Computed properties of BSeF (R3m)

The starting structure is a calculated one from the Alexandria database (agm002105363).

We optimised the atoms and lattice with plane-wave r2SCAN+D3(BJ) in VASP, keeping the symmetry. We then ran the hybrid HSE06+D3(BJ) (VASP) on the result.

Computing times, on virtual CPUs of a shared Intel Xeon server
Method | k-points | One run
r2SCAN+D3(BJ) (VASP) | 11×11×11 | 2.1 min on 1 CPU
r2SCAN+rVV10 (VASP) | 11×11×11 | 4.2 min on 2 CPUs
mTASK (VASP) | 11×11×11 | 12 min on 1 CPU
ωB97X (VASP) | 6×6×6 | 3.9 min on 2 CPUs
HSE06+D3(BJ) (VASP) | 6×6×6 | 4.5 min on 2 CPUs
RPA@r2SCAN (VASP) | n/a | 11 min on 8 CPUs
HSE06+BSE (VASP) | 9×9×9 | 10 min on 16 CPUs
One run is the wall time to compute the 3-atom cell from scratch, at fixed geometry with those k-points, plus any analysis of its bands, orbitals and charges, which differs between methods. The time of a method with +BSE in its name includes its semilocal bands and screening, but not the run whose gap it borrows. The RPA's time for a cell covers about twenty starts of its program, on the primitive cell and several k-meshes, which count as one run.

For the thermal conductivity, force constants were fitted to randomly displaced supercells, with k-meshes of their own, for the phonons' Boltzmann equation with three-phonon, four-phonon and isotope scattering. The crystal is perfect, ordered and at its 0 K volume, and conduction and scattering by electrons are left out. With r2SCAN or PBEsol, half of about 90 measured crystals came within a fifth and nine in ten within a factor of 2, not counting the softest and most anharmonic, for which no value is given. Where no program gave Born charges under r2SCAN, PBEsol's were used, which in eleven tests changed a value by up to 4%. Where vibrations are sensitive to thermal motion, as here, PBEsol has typically come out a sixth too low. In about ten layered crystals, r2SCAN with dispersion was typically 40% too high along the layers, and 0.8 to 2.2 times the measured value across them. A learned potential lacks long-range dipole forces, and is typically 10 to 25% from DFT.

{"space_group": "R3m (No. 160, hexagonal axes)", "abc_angstrom": [3.273, 3.273, 15.285], "angles": [90, 90, 120], "sites": [["B", "3a", 0, 0, 0.0009], ["F", "3a", 0, 0, 0.9127], ["Se", "3a", 0, 0, 0.3942]]}

Method | Band gap (eV) | Formation energy (eV/atom) | Volume per atom (Å³) | Mean lattice thermal conductivity at 300 K (W/(m K))
r2SCAN+D3(BJ) | 3.49 | −1.392 | 15.76 | 17.0
HSE06+D3(BJ) | 4.10 | n/a | n/a | n/a

In r2SCAN+D3(BJ) the gap is indirect; the valence edge is mainly Se p. In VASP, rev-vdW-DF2 gives a mean lattice thermal conductivity at 300 K of 13.5 W/(m K) (while in Quantum ESPRESSO it gives 16.0 W/(m K)). ωB97X typically makes a semiconductor's gap 4.2 eV too wide. The hybrid ωB97X in the program VASP disagrees on the band gap, giving 8.79 eV. Excitons were added by the Bethe-Salpeter equation (HSE06+BSE, in VASP), on r2SCAN bands moved rigidly to the gap of HSE06+D3(BJ). In tests, such excitons' binding energies lay 10 to 90% above those of published calculations. The ions are held still. In a polar crystal their screening weakens the real binding, at times severalfold if it is well under 1 eV. The equation's k-mesh and limited bands can put its refractive index 5% off, or 10% near the absorption edge. HSE06's gap is often 1 to 3 eV too narrow in a wide-gap crystal, and about 1 eV in a thin film, which puts the excitons too low by as much, and an index up to 15% too high. In HSE06+BSE, the lowest direct exciton's binding energy is 0.66 eV, the lowest bright exciton's energy is 4.42 eV and the mean refractive index at 589 nm is 2.42. The binding energy counts from the smallest direct gap, and that exciton is bright.

At 0 K, r2SCAN+D3(BJ) finds no imaginary vibration at the zone centre. The RPA's numerical error is about 5 meV per atom in a crystal with a clear gap and 15 in one without, or at times three times that, so it doesn't resolve smaller differences. In RPA@r2SCAN (VASP), at the r2SCAN+D3(BJ) geometry, this crystal's formation energy from the elements is −1.380 eV/atom.